Relaxed structures: LaCu4Ga6

In LaCu4Ga6, one Ga atom in 18 (12-fold site) was replaced by Si, Cd or Pb. All runs used one cell of 33 atoms, in which the atoms and the lattice relaxed.

LaCu4Ga6 (P-6m2), relaxed in HSE06:
{"group": "P-6m2", "cell": {"a": 7.097, "c": 4.127}, "sites": [["Cu", "1c", "1/3", "2/3", 0], ["Cu", "3k", 0.4215, 0.2107, 0.5], ["Ga", "3j", 0.5365, 0.0731, 0], ["Ga", "3k", 0.2004, 0.4008, 0.5], ["La", "1a", 0, 0, 0]]}

Si substituting for Ga (12-fold site) in LaCu4Ga6 (P-6m2), 1 in 18, relaxed in r2SCAN:
33
Lattice="-7.04 -0.0395 -4.0684 3.5472 6.1439 -4.0563 3.4858 -6.1166 -4.0684" pbc="T T T"
Ga -1.44 -3.297 -8.13
Ga 1.368 -3.277 -8.123
La -0.014 -0.002 -8.129
Ga -3.506 0.426 -8.131
Ga 3.513 0.438 -8.134
Ga -2.131 2.807 -8.126
La -3.465 6.061 -8.136
Cu -1.316 -4.845 -6.096
Cu 1.278 -4.845 -6.101
Ga -3.559 -3.733 -6.118
Ga 3.5 -3.659 -6.076
Cu -0.019 -2.598 -6.105
Si -4.923 -1.264 -6.101
Ga -2.103 -1.211 -6.084
Ga 2.104 -1.218 -6.116
Ga 4.905 -1.212 -6.082
Cu -4.813 1.198 -6.079
Cu -2.216 1.287 -6.081
Cu 2.236 1.321 -6.112
Cu 4.808 1.299 -6.108
Ga 0.007 2.459 -6.107
Cu -3.521 3.504 -6.077
Cu 3.587 3.593 -6.11
Ga -1.389 4.887 -6.073
Ga 1.423 4.899 -6.113
Ga -1.421 -3.265 -4.072
Ga 1.353 -3.322 -4.081
Cu -3.605 -2.023 -4.133
La 0.049 -0.006 -4.053
Ga -3.489 0.445 -4.052
Ga 2.176 2.837 -4.06
Cu 0.037 4.072 -4.06
Cu 3.433 -1.987 -3.999

Si substituting for Ga (12-fold site) in LaCu4Ga6 (P-6m2), 1 in 18, relaxed in PBEsol:
33
Lattice="-7.0089 -0.0343 -4.0396 3.5277 6.1102 -4.0284 3.4748 -6.0871 -4.0396" pbc="T T T"
Ga -1.433 -3.274 -8.073
Ga 1.367 -3.26 -8.066
La -0.015 -0.001 -8.072
Ga -3.492 0.423 -8.074
Ga 3.498 0.431 -8.078
Ga -2.12 2.798 -8.069
La -3.452 6.034 -8.082
Cu -1.307 -4.82 -6.054
Cu 1.278 -4.821 -6.058
Ga -3.537 -3.723 -6.074
Cu -0.015 -2.583 -6.061
Si -4.91 -1.249 -6.058
Ga 2.085 -1.205 -6.071
Cu 2.224 1.31 -6.068
Cu 4.789 1.291 -6.066
Ga 0.005 2.432 -6.059
Cu 3.566 3.573 -6.066
Ga 1.425 4.879 -6.067
Ga 3.488 -3.654 -6.037
Ga -2.08 -1.2 -6.041
Ga 4.897 -1.201 -6.045
Cu -4.795 1.197 -6.038
Cu -2.207 1.28 -6.038
Cu -3.506 3.491 -6.036
Ga -1.397 4.869 -6.033
Ga 1.355 -3.296 -4.051
Cu -3.584 -2.015 -4.101
Ga -1.418 -3.247 -4.042
Cu 3.426 -1.98 -3.975
La 0.049 -0.008 -4.022
Ga -3.479 0.436 -4.024
Ga 2.155 2.827 -4.032
Cu 0.031 4.053 -4.032

Si substituting for Ga (12-fold site) in LaCu4Ga6 (P-6m2), 1 in 18, relaxed in HSE06:
33
Lattice="-7.0798 -0.0502 -4.1108 3.5759 6.1936 -4.0978 3.4964 -6.1563 -4.1108" pbc="T T T"
Ga -1.452 -3.323 -8.213
Ga 1.369 -3.302 -8.204
La -0.023 0.002 -8.213
Ga -3.523 0.427 -8.212
Ga 3.534 0.448 -8.222
Ga -2.141 2.82 -8.214
La -3.464 6.09 -8.224
Cu -1.337 -4.883 -6.158
Cu 1.289 -4.885 -6.164
Ga -3.593 -3.762 -6.186
Cu -0.025 -2.611 -6.17
Si -4.953 -1.281 -6.164
Ga 2.114 -1.225 -6.188
Cu 2.244 1.326 -6.179
Cu 4.841 1.308 -6.174
Ga 0.009 2.479 -6.172
Cu 3.611 3.627 -6.177
Ga 1.435 4.935 -6.18
Ga 3.513 -3.677 -6.135
Ga -2.124 -1.218 -6.142
Ga 4.927 -1.215 -6.144
Cu -4.842 1.198 -6.138
Cu -2.218 1.293 -6.141
Cu -3.533 3.533 -6.136
Ga -1.388 4.921 -6.127
Cu -3.64 -2.036 -4.174
Ga 1.35 -3.352 -4.124
Ga -1.433 -3.292 -4.115
La 0.064 -0.012 -4.091
Ga -3.504 0.452 -4.094
Ga 2.205 2.853 -4.102
Cu 0.05 4.097 -4.102
Cu 3.437 -1.991 -4.043

Cd substituting for Ga (12-fold site) in LaCu4Ga6 (P-6m2), 1 in 18, relaxed in r2SCAN:
33
Lattice="-7.103 0.0308 -4.0946 3.5204 6.0975 -4.0869 3.5781 -6.136 -4.0946" pbc="T T T"
Ga -1.333 -3.28 -8.174
Cu -3.471 -2.085 -8.243
Cu 3.537 -2.049 -8.184
La 0.02 -0.019 -8.184
Ga 3.544 0.425 -8.167
Ga 2.168 2.784 -8.194
Ga -2.174 2.854 -8.177
Cu 0.064 4.038 -8.125
Ga 3.555 -3.691 -6.173
Ga -2.114 -1.254 -6.166
Cu -2.28 1.291 -6.159
Cu -3.551 3.569 -6.159
Ga -1.432 4.893 -6.172
Cu -1.268 -4.836 -6.149
Cu 1.305 -4.825 -6.141
Ga -3.497 -3.65 -6.115
Cu 0.028 -2.592 -6.132
Ga 4.979 -1.25 -6.139
Cd -4.974 -1.2 -6.141
Ga 2.143 -1.247 -6.102
Cu 2.231 1.25 -6.115
Cu 4.839 1.288 -6.115
Cu -4.857 1.406 -6.147
Ga -0.012 2.438 -6.134
Cu 3.451 3.462 -6.127
Ga 1.39 4.892 -6.1
La 3.51 -6.067 -4.07
Ga 1.41 -3.271 -4.087
La -0.095 0.022 -4.117
Ga -3.567 0.443 -4.1
Ga 3.538 0.415 -4.097
Ga -2.18 2.843 -4.106
Ga 2.119 2.84 -4.089

Cd substituting for Ga (12-fold site) in LaCu4Ga6 (P-6m2), 1 in 18, relaxed in PBEsol:
33
Lattice="-7.0645 0.0289 -4.066 3.502 6.0657 -4.0571 3.5572 -6.1036 -4.066" pbc="T T T"
Cu -3.459 -2.075 -8.184
Ga -1.335 -3.26 -8.118
Cu 3.521 -2.041 -8.126
La 0.017 -0.018 -8.126
Ga 3.522 0.416 -8.111
Ga -2.157 2.844 -8.122
Ga 2.149 2.775 -8.134
Cu 0.06 4.021 -8.068
Cu -1.268 -4.81 -6.107
Cu 1.298 -4.801 -6.098
Ga 3.536 -3.686 -6.127
Ga -3.487 -3.645 -6.075
Cu 0.023 -2.575 -6.088
Cd -4.949 -1.194 -6.098
Ga -2.096 -1.235 -6.12
Ga 2.118 -1.236 -6.064
Ga 4.963 -1.239 -6.095
Cu 2.216 1.242 -6.073
Cu -2.261 1.286 -6.115
Cu 4.813 1.274 -6.071
Cu -4.83 1.392 -6.102
Ga -0.009 2.413 -6.091
Cu 3.436 3.446 -6.084
Cu -3.532 3.551 -6.113
Ga -1.435 4.875 -6.123
Ga 1.396 4.873 -6.059
Ga 1.405 -3.255 -4.056
La -0.089 0.02 -4.087
Ga -3.545 0.437 -4.073
Ga 3.516 0.405 -4.064
Ga -2.163 2.833 -4.075
Ga 2.107 2.825 -4.06
La 3.494 -6.04 -4.042

Cd substituting for Ga (12-fold site) in LaCu4Ga6 (P-6m2), 1 in 18, relaxed in HSE06:
33
Lattice="-7.1457 0.0363 -4.1471 3.5349 6.1225 -4.1357 3.6043 -6.1702 -4.1471" pbc="T T T"
Ga -1.333 -3.3 -8.275
Cu -3.491 -2.104 -8.338
Cu 3.557 -2.064 -8.287
La 0.031 -0.028 -8.287
Ga 3.564 0.428 -8.265
Ga 2.182 2.79 -8.298
Ga -2.196 2.868 -8.28
Cu 0.068 4.06 -8.235
Ga 3.575 -3.711 -6.255
Ga -2.123 -1.261 -6.25
Ga -1.443 4.911 -6.258
Cu -1.28 -4.867 -6.231
Cu 1.317 -4.852 -6.219
Ga -3.513 -3.668 -6.187
Cu 0.032 -2.596 -6.207
Ga 2.163 -1.258 -6.169
Ga 5.009 -1.267 -6.212
Cd -4.998 -1.206 -6.219
Cu 2.237 1.25 -6.188
Cu -2.29 1.292 -6.241
Cu 4.873 1.286 -6.185
Cu -4.901 1.41 -6.224
Ga -0.011 2.451 -6.214
Cu 3.465 3.488 -6.202
Cu -3.577 3.593 -6.238
Ga 1.388 4.914 -6.172
La -0.106 0.025 -4.167
Ga -3.591 0.456 -4.157
Ga -2.202 2.855 -4.161
La 3.528 -6.095 -4.124
Ga 1.412 -3.292 -4.134
Ga 3.555 0.416 -4.146
Ga 2.134 2.847 -4.14

Pb substituting for Ga (12-fold site) in LaCu4Ga6 (P-6m2), 1 in 18, relaxed in r2SCAN:
33
Lattice="-7.1386 -0.0007 -4.096 3.5655 6.1757 -4.0885 3.5688 -6.1826 -4.096" pbc="T T T"
Ga -1.363 -3.308 -8.158
Cu -3.509 -2.099 -8.23
Cu 3.544 -2.053 -8.187
La 0.029 -0.024 -8.187
Ga 3.558 0.422 -8.164
La 7.037 0.065 -8.137
Ga -2.181 2.826 -8.138
Cu 0.057 4.078 -8.143
Ga 3.556 -3.707 -6.163
Ga -2.067 -1.279 -6.173
Cu -3.558 3.622 -6.152
Ga -1.43 4.941 -6.169
Cu -1.271 -4.909 -6.15
Cu 1.32 -4.886 -6.143
Ga -3.497 -3.756 -6.112
Cu 0.045 -2.63 -6.136
Pb -5.07 -1.197 -6.143
Ga 2.139 -1.242 -6.109
Ga 4.985 -1.224 -6.131
Cu -2.289 1.269 -6.14
Cu 2.217 1.261 -6.126
Cu 4.889 1.338 -6.137
Cu -4.847 1.471 -6.136
Ga -0.022 2.468 -6.147
Cu 3.436 3.453 -6.141
Ga 1.414 4.946 -6.115
Ga -1.387 -3.352 -4.128
Ga 1.405 -3.361 -4.129
La -0.112 0.046 -4.141
Ga -3.527 0.461 -4.06
Ga 3.595 0.467 -4.14
Ga -2.161 2.88 -4.114
Ga 2.132 2.884 -4.091

Pb substituting for Ga (12-fold site) in LaCu4Ga6 (P-6m2), 1 in 18, relaxed in PBEsol:
33
Lattice="-7.0997 -0.0028 -4.0666 3.5478 6.145 -4.0589 3.5474 -6.1499 -4.0666" pbc="T T T"
Cu -3.496 -2.093 -8.172
Ga 2.161 2.813 -8.154
Ga -1.362 -3.289 -8.102
Cu 3.524 -2.042 -8.128
La 0.031 -0.025 -8.128
La 7 0.066 -8.079
Ga 3.536 0.415 -8.107
Ga -2.159 2.815 -8.085
Cu 0.058 4.064 -8.084
Cu -1.271 -4.88 -6.107
Cu 1.311 -4.86 -6.099
Ga -3.492 -3.749 -6.067
Ga 3.537 -3.701 -6.119
Cu 0.037 -2.614 -6.091
Ga -2.053 -1.257 -6.13
Pb -5.052 -1.187 -6.099
Ga 2.113 -1.231 -6.064
Ga 4.969 -1.214 -6.086
Cu -2.269 1.268 -6.097
Cu 2.205 1.253 -6.082
Cu 4.861 1.323 -6.093
Cu -4.818 1.455 -6.093
Ga -0.017 2.443 -6.103
Cu 3.424 3.437 -6.097
Cu -3.536 3.603 -6.108
Ga -1.431 4.925 -6.126
Ga 1.421 4.927 -6.07
Ga 1.403 -3.343 -4.096
La -0.11 0.044 -4.111
Ga 3.577 0.455 -4.104
Ga -2.145 2.869 -4.082
Ga 2.119 2.871 -4.061
Ga -3.505 0.451 -4.035

Pb substituting for Ga (12-fold site) in LaCu4Ga6 (P-6m2), 1 in 18, relaxed in HSE06:
33
Lattice="-7.1836 -0.0025 -4.1381 3.589 6.2164 -4.1295 3.5896 -6.2225 -4.1381" pbc="T T T"
Cu -3.529 -2.117 -8.309
Cu 3.558 -2.062 -8.27
La 0.034 -0.028 -8.27
Ga -1.367 -3.336 -8.24
La 7.084 0.067 -8.224
Ga 3.583 0.433 -8.244
Ga -2.202 2.849 -8.224
Cu 0.062 4.103 -8.232
Cu -1.286 -4.951 -6.215
Cu 1.329 -4.919 -6.206
Ga -3.523 -3.787 -6.174
Ga 3.57 -3.725 -6.226
Cu 0.049 -2.639 -6.197
Ga -2.078 -1.283 -6.238
Pb -5.089 -1.214 -6.206
Ga 2.157 -1.245 -6.166
Ga 5.014 -1.234 -6.193
Cu -2.297 1.273 -6.208
Cu 2.226 1.273 -6.187
Cu 4.926 1.344 -6.195
Cu -4.891 1.467 -6.199
Ga -0.021 2.486 -6.21
Cu 3.461 3.493 -6.203
Cu -3.586 3.647 -6.216
Ga -1.44 4.965 -6.237
Ga 1.415 4.982 -6.176
Ga -1.39 -3.376 -4.171
Ga 1.41 -3.384 -4.166
La -0.112 0.042 -4.179
Ga 3.609 0.474 -4.179
Ga -2.18 2.892 -4.159
Ga -3.55 0.465 -4.108
Ga 2.148 2.902 -4.132
